Relaxed structures: K3YNb2O8

In K3YNb2O8, a fraction x of the K atoms was replaced by Cs. Every composition used one cell of 14 atoms with 3 of these sites, and the atoms and the lattice relaxed.

K3YNb2O8 (P-3m1), relaxed in r2SCAN+D3(BJ):
{"group": "P-3m1", "cell": {"a": 6.063, "c": 7.555}, "sites": [["K", "1a", 0, 0, 0], ["K", "2d", "1/3", "2/3", 0.3404], ["Nb", "2d", "1/3", "2/3", 0.7771], ["O", "2d", "1/3", "2/3", 0.0141], ["O", "6i", 0.1693, 0.3386, 0.6817], ["Y", "1b", 0, 0, 0.5]]}

CsK2YNb2O8 (P-3m1), relaxed in PBEsol:
{"group": "P-3m1", "cell": {"a": 6.144, "c": 7.786}, "sites": [["Cs", "1a", 0, 0, 0], ["K", "2d", "1/3", "2/3", 0.3166], ["Nb", "2d", "1/3", "2/3", 0.7587], ["O", "2d", "1/3", "2/3", 0.9894], ["O", "6i", 0.1702, 0.3405, 0.6704], ["Y", "1b", 0, 0, 0.5]]}

CsK2YNb2O8 (P-3m1), relaxed in r2SCAN+D3(BJ):
{"group": "P-3m1", "cell": {"a": 6.139, "c": 7.774}, "sites": [["Cs", "1a", 0, 0, 0], ["K", "2d", "1/3", "2/3", 0.3222], ["Nb", "2d", "1/3", "2/3", 0.7617], ["O", "2d", "1/3", "2/3", 0.9928], ["O", "6i", 0.1708, 0.3416, 0.671], ["Y", "1b", 0, 0, 0.5]]}

Cs2KYNb2O8 (P3m1), relaxed in PBEsol:
{"group": "P3m1", "cell": {"a": 6.214, "c": 8.023}, "sites": [["Cs", "1b", "1/3", "2/3", 0.9978], ["Cs", "1c", "2/3", "1/3", 0.3057], ["K", "1a", 0, 0, 0.7043], ["Nb", "1a", 0, 0, 0.2533], ["Nb", "1c", "2/3", "1/3", 0.7421], ["O", "1a", 0, 0, 0.0289], ["O", "1c", "2/3", "1/3", 0.9645], ["O", "3d", 0.1626, 0.3252, 0.3353], ["O", "3d", 0.5024, 0.0047, 0.6657], ["Y", "1b", "1/3", "2/3", 0.5005]]}

Cs2KYNb2O8 (P3m1), relaxed in r2SCAN+D3(BJ):
{"group": "P3m1", "cell": {"a": 6.221, "c": 8.04}, "sites": [["Cs", "1b", "1/3", "2/3", 0.9981], ["Cs", "1c", "2/3", "1/3", 0.3063], ["K", "1a", 0, 0, 0.7013], ["Nb", "1a", 0, 0, 0.2524], ["Nb", "1c", "2/3", "1/3", 0.7431], ["O", "1a", 0, 0, 0.0284], ["O", "1c", "2/3", "1/3", 0.9647], ["O", "3d", 0.162, 0.3241, 0.3356], ["O", "3d", 0.5027, 0.0054, 0.6661], ["Y", "1b", "1/3", "2/3", 0.5008]]}

Cs3YNb2O8 (P-3m1), relaxed in PBEsol:
{"group": "P-3m1", "cell": {"a": 6.268, "c": 8.241}, "sites": [["Cs", "1a", 0, 0, 0], ["Cs", "2d", "1/3", "2/3", 0.2897], ["Nb", "2d", "1/3", "2/3", 0.7322], ["O", "2d", "1/3", "2/3", 0.9496], ["O", "6i", 0.1701, 0.3401, 0.659], ["Y", "1b", 0, 0, 0.5]]}

Cs3YNb2O8 (P-3m1), relaxed in r2SCAN+D3(BJ):
{"group": "P-3m1", "cell": {"a": 6.281, "c": 8.292}, "sites": [["Cs", "1a", 0, 0, 0], ["Cs", "2d", "1/3", "2/3", 0.2874], ["Nb", "2d", "1/3", "2/3", 0.731], ["O", "2d", "1/3", "2/3", 0.9471], ["O", "6i", 0.1705, 0.3409, 0.6582], ["Y", "1b", 0, 0, 0.5]]}
